Relaxed structures: Cu2Al5

In Cu2Al5, one Al atom in 35 (next to 12 Al) was replaced by Ga, In or Sn. All runs used one cell of 49 atoms, in which the atoms and the lattice relaxed.

Cu2Al5 (R-3m), relaxed in r2SCAN+rVV10:
{"group": "R-3m", "cell": {"a": 2.78, "c": 45.144}, "sites": [["Al", "3a", 0, 0, 0], ["Al", "6c", 0, 0, 0.1411], ["Al", "6c", 0, 0, 0.4228], ["Cu", "6c", 0, 0, 0.2885]]}

Cu2Al5 (R-3m), relaxed in HSE06:
{"group": "R-3m", "cell": {"a": 2.809, "c": 45.583}, "sites": [["Al", "3a", 0, 0, 0], ["Al", "6c", 0, 0, 0.1412], ["Al", "6c", 0, 0, 0.423], ["Cu", "6c", 0, 0, 0.2883]]}

Ga substituting for Al (next to 12 Al) in Cu2Al5 (R-3m), 1 in 35, relaxed in r2SCAN:
{"group": "R3", "cell": {"a": 7.371, "c": 45.219}, "sites": [["Al", "3a", 0, 0, 0], ["Al", "3a", 0, 0, 0.4227], ["Al", "3a", 0, 0, 0.5772], ["Al", "3a", 0, 0, 0.8588], ["Al", "9b", 0.0469, 0.2375, 0.8078], ["Al", "9b", 0.0474, 0.2381, 0.5255], ["Al", "9b", 0.0474, 0.2379, 0.6667], ["Al", "9b", 0.0477, 0.2382, 0.2439], ["Al", "9b", 0.0479, 0.2397, 0.0893], ["Al", "9b", 0.1419, 0.7142, 0.8591], ["Al", "9b", 0.1422, 0.7136, 0.4228], ["Al", "9b", 0.1429, 0.7143, 0], ["Al", "9b", 0.143, 0.7145, 0.5772], ["Al", "9b", 0.1432, 0.7139, 0.1411], ["Cu", "3a", 0, 0, 0.2884], ["Cu", "3a", 0, 0, 0.7117], ["Cu", "9b", 0.0476, 0.238, 0.9551], ["Cu", "9b", 0.0489, 0.2384, 0.3782], ["Cu", "9b", 0.1425, 0.7136, 0.2885], ["Cu", "9b", 0.1429, 0.714, 0.7116], ["Ga", "3a", 0, 0, 0.1413]]}

Ga substituting for Al (next to 12 Al) in Cu2Al5 (R-3m), 1 in 35, relaxed in PBEsol:
{"group": "R3", "cell": {"a": 7.395, "c": 45.138}, "sites": [["Al", "3a", 0, 0, 0], ["Al", "3a", 0, 0, 0.4222], ["Al", "3a", 0, 0, 0.5777], ["Al", "3a", 0, 0, 0.859], ["Al", "9b", 0.0471, 0.2377, 0.8076], ["Al", "9b", 0.0473, 0.2381, 0.5257], ["Al", "9b", 0.0474, 0.2379, 0.6667], ["Al", "9b", 0.0477, 0.2383, 0.2444], ["Al", "9b", 0.0478, 0.2396, 0.0888], ["Al", "9b", 0.142, 0.7142, 0.8593], ["Al", "9b", 0.1422, 0.7136, 0.4223], ["Al", "9b", 0.143, 0.7144, 0], ["Al", "9b", 0.143, 0.7145, 0.5777], ["Al", "9b", 0.1432, 0.7141, 0.1408], ["Cu", "3a", 0, 0, 0.2886], ["Cu", "3a", 0, 0, 0.7114], ["Cu", "9b", 0.0475, 0.2379, 0.9554], ["Cu", "9b", 0.0489, 0.2383, 0.3779], ["Cu", "9b", 0.1425, 0.7135, 0.2887], ["Cu", "9b", 0.1429, 0.7141, 0.7113], ["Ga", "3a", 0, 0, 0.141]]}

Ga substituting for Al (next to 12 Al) in Cu2Al5 (R-3m), 1 in 35, relaxed in r2SCAN+rVV10:
{"group": "R3", "cell": {"a": 7.354, "c": 45.166}, "sites": [["Al", "3a", 0, 0, 0.1412], ["Al", "3a", 0, 0, 0.4228], ["Al", "3a", 0, 0, 0.5773], ["Al", "3a", 0, 0, 0], ["Al", "9b", 0.047, 0.8089, 0.2439], ["Al", "9b", 0.0472, 0.8098, 0.5257], ["Al", "9b", 0.0476, 0.8086, 0.8075], ["Al", "9b", 0.0476, 0.8096, 0.6667], ["Al", "9b", 0.0479, 0.8097, 0.0894], ["Al", "9b", 0.1416, 0.4271, 0.5774], ["Al", "9b", 0.1425, 0.4286, 0.1412], ["Al", "9b", 0.1428, 0.4291, 0.8589], ["Al", "9b", 0.1428, 0.4284, 0.4227], ["Al", "9b", 0.1428, 0.4288, 0], ["Cu", "3a", 0, 0, 0.2884], ["Cu", "3a", 0, 0, 0.7116], ["Cu", "9b", 0.0469, 0.8092, 0.3782], ["Cu", "9b", 0.0474, 0.8096, 0.9551], ["Cu", "9b", 0.1429, 0.4287, 0.7115], ["Cu", "9b", 0.1438, 0.4283, 0.2885], ["Ga", "3a", 0, 0, 0.8587]]}

Ga substituting for Al (next to 12 Al) in Cu2Al5 (R-3m), 1 in 35, relaxed in HSE06:
{"group": "R3", "cell": {"a": 7.435, "c": 45.6}, "sites": [["Al", "3a", 0, 0, 0.1413], ["Al", "3a", 0, 0, 0.423], ["Al", "3a", 0, 0, 0.5771], ["Al", "3a", 0, 0, 0], ["Al", "9b", 0.0468, 0.8087, 0.2436], ["Al", "9b", 0.0471, 0.8099, 0.5256], ["Al", "9b", 0.0476, 0.8082, 0.8076], ["Al", "9b", 0.0476, 0.8096, 0.6667], ["Al", "9b", 0.048, 0.8098, 0.0896], ["Al", "9b", 0.1413, 0.4268, 0.5772], ["Al", "9b", 0.1424, 0.4287, 0.1413], ["Al", "9b", 0.1428, 0.4284, 0.4229], ["Al", "9b", 0.1428, 0.4294, 0.8588], ["Al", "9b", 0.1429, 0.4288, 0], ["Cu", "3a", 0, 0, 0.2882], ["Cu", "3a", 0, 0, 0.7117], ["Cu", "9b", 0.0469, 0.8092, 0.3783], ["Cu", "9b", 0.0473, 0.8096, 0.955], ["Cu", "9b", 0.143, 0.4286, 0.7116], ["Cu", "9b", 0.1438, 0.4282, 0.2884], ["Ga", "3a", 0, 0, 0.8585]]}

In substituting for Al (next to 12 Al) in Cu2Al5 (R-3m), 1 in 35, relaxed in r2SCAN:
{"group": "R3", "cell": {"a": 7.405, "c": 45.375}, "sites": [["Al", "3a", 0, 0, 0.4223], ["Al", "3a", 0, 0, 0.5773], ["Al", "3a", 0, 0, 0.8593], ["Al", "3a", 0, 0, 0.9999], ["Al", "9b", 0.041, 0.2305, 0.8078], ["Al", "9b", 0.0457, 0.2374, 0.5258], ["Al", "9b", 0.0475, 0.2378, 0.6666], ["Al", "9b", 0.0478, 0.2383, 0.2444], ["Al", "9b", 0.0486, 0.2434, 0.088], ["Al", "9b", 0.1378, 0.7155, 0.8605], ["Al", "9b", 0.1414, 0.7123, 0.4225], ["Al", "9b", 0.1433, 0.7148, 0.9997], ["Al", "9b", 0.1439, 0.7158, 0.5777], ["Al", "9b", 0.144, 0.708, 0.141], ["Cu", "3a", 0, 0, 0.2885], ["Cu", "3a", 0, 0, 0.7114], ["Cu", "9b", 0.0479, 0.2379, 0.9553], ["Cu", "9b", 0.0516, 0.2383, 0.3777], ["Cu", "9b", 0.1424, 0.7139, 0.7111], ["Cu", "9b", 0.1432, 0.7135, 0.2885], ["In", "3a", 0, 0, 0.1413]]}

In substituting for Al (next to 12 Al) in Cu2Al5 (R-3m), 1 in 35, relaxed in PBEsol:
{"group": "R3", "cell": {"a": 7.426, "c": 45.287}, "sites": [["Al", "3a", 0, 0, 0.4218], ["Al", "3a", 0, 0, 0.5778], ["Al", "3a", 0, 0, 0.8595], ["Al", "3a", 0, 0, 0.9999], ["Al", "9b", 0.0412, 0.2309, 0.8075], ["Al", "9b", 0.0457, 0.2374, 0.526], ["Al", "9b", 0.0474, 0.2377, 0.6666], ["Al", "9b", 0.0478, 0.2383, 0.2449], ["Al", "9b", 0.0486, 0.2433, 0.0875], ["Al", "9b", 0.1382, 0.7155, 0.8606], ["Al", "9b", 0.1413, 0.7121, 0.422], ["Al", "9b", 0.1434, 0.715, 0.9997], ["Al", "9b", 0.1438, 0.7157, 0.5782], ["Al", "9b", 0.1439, 0.7082, 0.1408], ["Cu", "3a", 0, 0, 0.2887], ["Cu", "3a", 0, 0, 0.7112], ["Cu", "9b", 0.0478, 0.2378, 0.9555], ["Cu", "9b", 0.0521, 0.2382, 0.3774], ["Cu", "9b", 0.1423, 0.7138, 0.7109], ["Cu", "9b", 0.1432, 0.7133, 0.2888], ["In", "3a", 0, 0, 0.141]]}

In substituting for Al (next to 12 Al) in Cu2Al5 (R-3m), 1 in 35, relaxed in r2SCAN+rVV10:
{"group": "R3", "cell": {"a": 7.387, "c": 45.338}, "sites": [["Al", "3a", 0, 0, 0.0001], ["Al", "3a", 0, 0, 0.1407], ["Al", "3a", 0, 0, 0.4226], ["Al", "3a", 0, 0, 0.5777], ["Al", "9b", 0.0415, 0.8107, 0.5256], ["Al", "9b", 0.0456, 0.808, 0.2442], ["Al", "9b", 0.0482, 0.81, 0.6669], ["Al", "9b", 0.0488, 0.8049, 0.8062], ["Al", "9b", 0.049, 0.8105, 0.0889], ["Al", "9b", 0.1386, 0.4233, 0.5788], ["Al", "9b", 0.1417, 0.4292, 0.1408], ["Al", "9b", 0.1428, 0.4284, 0.4222], ["Al", "9b", 0.143, 0.4289, 0.0001], ["Al", "9b", 0.1437, 0.4359, 0.8589], ["Cu", "3a", 0, 0, 0.2886], ["Cu", "3a", 0, 0, 0.7115], ["Cu", "9b", 0.0468, 0.8098, 0.3781], ["Cu", "9b", 0.0472, 0.809, 0.9556], ["Cu", "9b", 0.1433, 0.4288, 0.7114], ["Cu", "9b", 0.1467, 0.4284, 0.289], ["In", "3a", 0, 0, 0.8589]]}

In substituting for Al (next to 12 Al) in Cu2Al5 (R-3m), 1 in 35, relaxed in HSE06:
{"group": "R3", "cell": {"a": 7.469, "c": 45.747}, "sites": [["Al", "3a", 0, 0, 0.4225], ["Al", "3a", 0, 0, 0.5771], ["Al", "3a", 0, 0, 0.8592], ["Al", "3a", 0, 0, 0.9999], ["Al", "9b", 0.0406, 0.2303, 0.8079], ["Al", "9b", 0.0455, 0.2372, 0.5257], ["Al", "9b", 0.0475, 0.2378, 0.6666], ["Al", "9b", 0.0479, 0.2383, 0.2441], ["Al", "9b", 0.0487, 0.2436, 0.0882], ["Al", "9b", 0.1374, 0.7158, 0.8604], ["Al", "9b", 0.1413, 0.712, 0.4227], ["Al", "9b", 0.1433, 0.7148, 0.9997], ["Al", "9b", 0.144, 0.7159, 0.5775], ["Al", "9b", 0.144, 0.7078, 0.1411], ["Cu", "3a", 0, 0, 0.2883], ["Cu", "3a", 0, 0, 0.7115], ["Cu", "9b", 0.0481, 0.238, 0.9552], ["Cu", "9b", 0.0515, 0.2384, 0.3778], ["Cu", "9b", 0.1425, 0.7138, 0.7113], ["Cu", "9b", 0.1432, 0.7136, 0.2885], ["In", "3a", 0, 0, 0.1414]]}

Sn substituting for Al (next to 12 Al) in Cu2Al5 (R-3m), 1 in 35, relaxed in r2SCAN:
{"group": "R3", "cell": {"a": 7.405, "c": 45.429}, "sites": [["Al", "3a", 0, 0, 0.4222], ["Al", "3a", 0, 0, 0.5774], ["Al", "3a", 0, 0, 0.8593], ["Al", "3a", 0, 0, 0.9999], ["Al", "9b", 0.0403, 0.2299, 0.8078], ["Al", "9b", 0.0452, 0.2375, 0.5257], ["Al", "9b", 0.0472, 0.2376, 0.6666], ["Al", "9b", 0.048, 0.2384, 0.2445], ["Al", "9b", 0.0487, 0.2448, 0.0877], ["Al", "9b", 0.1376, 0.7153, 0.8608], ["Al", "9b", 0.1406, 0.7114, 0.4225], ["Al", "9b", 0.1434, 0.7151, 0.9997], ["Al", "9b", 0.1439, 0.7156, 0.5778], ["Al", "9b", 0.1443, 0.7074, 0.1409], ["Cu", "3a", 0, 0, 0.2885], ["Cu", "3a", 0, 0, 0.7115], ["Cu", "9b", 0.0474, 0.2381, 0.9553], ["Cu", "9b", 0.053, 0.2385, 0.3776], ["Cu", "9b", 0.1426, 0.7127, 0.2886], ["Cu", "9b", 0.1427, 0.7138, 0.7111], ["Sn", "3a", 0, 0, 0.1412]]}

Sn substituting for Al (next to 12 Al) in Cu2Al5 (R-3m), 1 in 35, relaxed in PBEsol:
{"group": "R3", "cell": {"a": 7.43, "c": 45.34}, "sites": [["Al", "3a", 0, 0, 0.0001], ["Al", "3a", 0, 0, 0.1405], ["Al", "3a", 0, 0, 0.4221], ["Al", "3a", 0, 0, 0.5783], ["Al", "9b", 0.0409, 0.8109, 0.526], ["Al", "9b", 0.0446, 0.8072, 0.2446], ["Al", "9b", 0.0486, 0.8044, 0.8057], ["Al", "9b", 0.0487, 0.8102, 0.667], ["Al", "9b", 0.0489, 0.8106, 0.0884], ["Al", "9b", 0.1373, 0.4219, 0.5794], ["Al", "9b", 0.141, 0.4292, 0.1408], ["Al", "9b", 0.1428, 0.4281, 0.4216], ["Al", "9b", 0.1429, 0.4292, 0], ["Al", "9b", 0.1436, 0.4366, 0.8591], ["Cu", "3a", 0, 0, 0.2888], ["Cu", "3a", 0, 0, 0.7113], ["Cu", "9b", 0.0459, 0.8093, 0.3778], ["Cu", "9b", 0.0471, 0.8093, 0.9558], ["Cu", "9b", 0.1427, 0.4288, 0.7111], ["Cu", "9b", 0.1485, 0.4283, 0.2893], ["Sn", "3a", 0, 0, 0.8591]]}

Sn substituting for Al (next to 12 Al) in Cu2Al5 (R-3m), 1 in 35, relaxed in r2SCAN+rVV10:
{"group": "R3", "cell": {"a": 7.389, "c": 45.359}, "sites": [["Al", "3a", 0, 0, 0.4222], ["Al", "3a", 0, 0, 0.5774], ["Al", "3a", 0, 0, 0.8593], ["Al", "3a", 0, 0, 0.9999], ["Al", "9b", 0.0404, 0.23, 0.8077], ["Al", "9b", 0.0452, 0.2376, 0.5257], ["Al", "9b", 0.0471, 0.2376, 0.6666], ["Al", "9b", 0.048, 0.2384, 0.2446], ["Al", "9b", 0.0488, 0.2447, 0.0877], ["Al", "9b", 0.1378, 0.7153, 0.8608], ["Al", "9b", 0.1406, 0.7115, 0.4225], ["Al", "9b", 0.1434, 0.7151, 0.9997], ["Al", "9b", 0.1439, 0.7156, 0.5778], ["Al", "9b", 0.1443, 0.7075, 0.1409], ["Cu", "3a", 0, 0, 0.2885], ["Cu", "3a", 0, 0, 0.7115], ["Cu", "9b", 0.0474, 0.2381, 0.9553], ["Cu", "9b", 0.053, 0.2385, 0.3776], ["Cu", "9b", 0.1426, 0.7127, 0.2886], ["Cu", "9b", 0.1427, 0.7138, 0.7111], ["Sn", "3a", 0, 0, 0.1411]]}

Sn substituting for Al (next to 12 Al) in Cu2Al5 (R-3m), 1 in 35, relaxed in HSE06:
{"group": "R3", "cell": {"a": 7.469, "c": 45.808}, "sites": [["Al", "3a", 0, 0, 0.0001], ["Al", "3a", 0, 0, 0.1408], ["Al", "3a", 0, 0, 0.4228], ["Al", "3a", 0, 0, 0.5777], ["Al", "9b", 0.0407, 0.811, 0.5257], ["Al", "9b", 0.0444, 0.807, 0.2439], ["Al", "9b", 0.0484, 0.8101, 0.6669], ["Al", "9b", 0.0488, 0.8035, 0.806], ["Al", "9b", 0.0491, 0.8107, 0.0891], ["Al", "9b", 0.1369, 0.4215, 0.5787], ["Al", "9b", 0.1411, 0.4295, 0.141], ["Al", "9b", 0.1429, 0.4283, 0.4224], ["Al", "9b", 0.143, 0.4291, 0], ["Al", "9b", 0.1434, 0.4368, 0.8588], ["Cu", "3a", 0, 0, 0.2884], ["Cu", "3a", 0, 0, 0.7117], ["Cu", "9b", 0.046, 0.8091, 0.3782], ["Cu", "9b", 0.047, 0.8096, 0.9554], ["Cu", "9b", 0.1428, 0.4285, 0.7115], ["Cu", "9b", 0.1477, 0.428, 0.289], ["Sn", "3a", 0, 0, 0.8586]]}
